Relaxed structures: ZrNi2Al

In ZrNi2Al, every Al atom was replaced by In, Sn or Sb. Each began in the structure of ZrNi2Al, and the atoms and the lattice relaxed within its symmetry.

ZrNi2Al (P63/mmc), relaxed in PBEsol (our DFT code):
{"group": "P6_3/mmc", "cell": {"a": 4.067, "c": 7.959}, "sites": [["Al", "2a", 0, 0, 0], ["Ni", "4f", "1/3", "2/3", 0.5841], ["Zr", "2c", "1/3", "2/3", 0.25]]}

ZrNi2Al (P63/mmc), relaxed in vdW-DF3-opt1 (Quantum ESPRESSO):
{"group": "P6_3/mmc", "cell": {"a": 4.069, "c": 7.978}, "sites": [["Al", "2a", 0, 0, 0], ["Ni", "4f", "1/3", "2/3", 0.5846], ["Zr", "2c", "1/3", "2/3", 0.25]]}

ZrNi2Al (P63/mmc), relaxed in LDA (VASP):
{"group": "P6_3/mmc", "cell": {"a": 4.032, "c": 7.895}, "sites": [["Al", "2a", 0, 0, 0], ["Ni", "4f", "1/3", "2/3", 0.5842], ["Zr", "2c", "1/3", "2/3", 0.25]]}

ZrNi2Al (P63/mmc), relaxed in SCAN (VASP):
{"group": "P6_3/mmc", "cell": {"a": 4.044, "c": 8.072}, "sites": [["Al", "2a", 0, 0, 0], ["Ni", "4f", "1/3", "2/3", 0.5824], ["Zr", "2c", "1/3", "2/3", 0.25]]}

ZrNi2Al (P63/mmc), relaxed in HSE06 (our DFT code):
{"group": "P6_3/mmc", "cell": {"a": 4.054, "c": 8.101}, "sites": [["Al", "2a", 0, 0, 0], ["Ni", "4f", "1/3", "2/3", 0.5823], ["Zr", "2c", "1/3", "2/3", 0.25]]}

ZrNi2Al (P63/mmc), relaxed in WC (SIESTA):
{"group": "P6_3/mmc", "cell": {"a": 4.066, "c": 7.957}, "sites": [["Al", "2a", 0, 0, 0], ["Ni", "4f", "1/3", "2/3", 0.585], ["Zr", "2c", "1/3", "2/3", 0.25]]}

ZrNi2In (P63/mmc), relaxed in PBEsol (our DFT code):
{"group": "P6_3/mmc", "cell": {"a": 4.273, "c": 7.892}, "sites": [["In", "2a", 0, 0, 0], ["Ni", "4f", "1/3", "2/3", 0.5913], ["Zr", "2c", "1/3", "2/3", 0.25]]}

ZrNi2In (P63/mmc), relaxed in LDA (VASP):
{"group": "P6_3/mmc", "cell": {"a": 4.234, "c": 7.825}, "sites": [["In", "2a", 0, 0, 0], ["Ni", "4f", "1/3", "2/3", 0.5916], ["Zr", "2c", "1/3", "2/3", 0.25]]}

ZrNi2In (P63/mmc), relaxed in SCAN (VASP):
{"group": "P6_3/mmc", "cell": {"a": 4.267, "c": 7.968}, "sites": [["In", "2a", 0, 0, 0], ["Ni", "4f", "1/3", "2/3", 0.5917], ["Zr", "2c", "1/3", "2/3", 0.25]]}

ZrNi2In (P63/mmc), relaxed in HSE06 (our DFT code):
{"group": "P6_3/mmc", "cell": {"a": 4.286, "c": 7.977}, "sites": [["In", "2a", 0, 0, 0], ["Ni", "4f", "1/3", "2/3", 0.5894], ["Zr", "2c", "1/3", "2/3", 0.25]]}

ZrNi2Sn (P63/mmc), relaxed in vdW-DF3-opt1 (Quantum ESPRESSO):
{"group": "P6_3/mmc", "cell": {"a": 4.225, "c": 8.044}, "sites": [["Ni", "4f", "1/3", "2/3", 0.5918], ["Sn", "2a", 0, 0, 0], ["Zr", "2c", "1/3", "2/3", 0.25]]}

ZrNi2Sn (P63/mmc), relaxed in LDA (VASP):
{"group": "P6_3/mmc", "cell": {"a": 4.196, "c": 7.961}, "sites": [["Ni", "4f", "1/3", "2/3", 0.5913], ["Sn", "2a", 0, 0, 0], ["Zr", "2c", "1/3", "2/3", 0.25]]}

ZrNi2Sn (P63/mmc), relaxed in SCAN (VASP):
{"group": "P6_3/mmc", "cell": {"a": 4.226, "c": 8.103}, "sites": [["Ni", "4f", "1/3", "2/3", 0.5908], ["Sn", "2a", 0, 0, 0], ["Zr", "2c", "1/3", "2/3", 0.25]]}

ZrNi2Sn (P63/mmc), relaxed in HSE06 (our DFT code):
{"group": "P6_3/mmc", "cell": {"a": 4.244, "c": 8.069}, "sites": [["Ni", "4f", "1/3", "2/3", 0.5892], ["Sn", "2a", 0, 0, 0], ["Zr", "2c", "1/3", "2/3", 0.25]]}

ZrNi2Sn (P63/mmc), relaxed in WC (SIESTA):
{"group": "P6_3/mmc", "cell": {"a": 4.236, "c": 8.022}, "sites": [["Ni", "4f", "1/3", "2/3", 0.5923], ["Sn", "2a", 0, 0, 0], ["Zr", "2c", "1/3", "2/3", 0.25]]}

ZrNi2Sb (P63/mmc), relaxed in LDA (VASP):
{"group": "P6_3/mmc", "cell": {"a": 4.152, "c": 8.125}, "sites": [["Ni", "4f", "1/3", "2/3", 0.5959], ["Sb", "2a", 0, 0, 0], ["Zr", "2c", "1/3", "2/3", 0.25]]}

ZrNi2Sb (P63/mmc), relaxed in SCAN (VASP):
{"group": "P6_3/mmc", "cell": {"a": 4.172, "c": 8.28}, "sites": [["Ni", "4f", "1/3", "2/3", 0.5964], ["Sb", "2a", 0, 0, 0], ["Zr", "2c", "1/3", "2/3", 0.25]]}

ZrNi2Sn (P63/mmc), held on the lattice of ZrNi2Al, relaxed in r2SCAN (our DFT code):
{"group": "P6_3/mmc", "cell": {"a": 4.073, "c": 8.056}, "sites": [["Ni", "4f", "1/3", "2/3", 0.5934], ["Sn", "2a", 0, 0, 0], ["Zr", "2c", "1/3", "2/3", 0.25]]}

ZrNi2Sn (P63/mmc), held on the lattice of ZrNi2Al, relaxed in PBEsol (our DFT code):
{"group": "P6_3/mmc", "cell": {"a": 4.067, "c": 7.959}, "sites": [["Ni", "4f", "1/3", "2/3", 0.5933], ["Sn", "2a", 0, 0, 0], ["Zr", "2c", "1/3", "2/3", 0.25]]}

ZrNi2Sn (P63/mmc), held on the lattice of ZrNi2Al, relaxed in LDA (VASP):
{"group": "P6_3/mmc", "cell": {"a": 4.032, "c": 7.896}, "sites": [["Ni", "4f", "1/3", "2/3", 0.5936], ["Sn", "2a", 0, 0, 0], ["Zr", "2c", "1/3", "2/3", 0.25]]}

ZrNi2Sn (P63/mmc), held on the lattice of ZrNi2Al, relaxed in SCAN (VASP):
{"group": "P6_3/mmc", "cell": {"a": 4.044, "c": 8.072}, "sites": [["Ni", "4f", "1/3", "2/3", 0.595], ["Sn", "2a", 0, 0, 0], ["Zr", "2c", "1/3", "2/3", 0.25]]}

ZrNi2Sn (P63/mmc), held on the lattice of ZrNi2Al, relaxed in HSE06 (our DFT code):
{"group": "P6_3/mmc", "cell": {"a": 4.054, "c": 8.101}, "sites": [["Ni", "4f", "1/3", "2/3", 0.593], ["Sn", "2a", 0, 0, 0], ["Zr", "2c", "1/3", "2/3", 0.25]]}
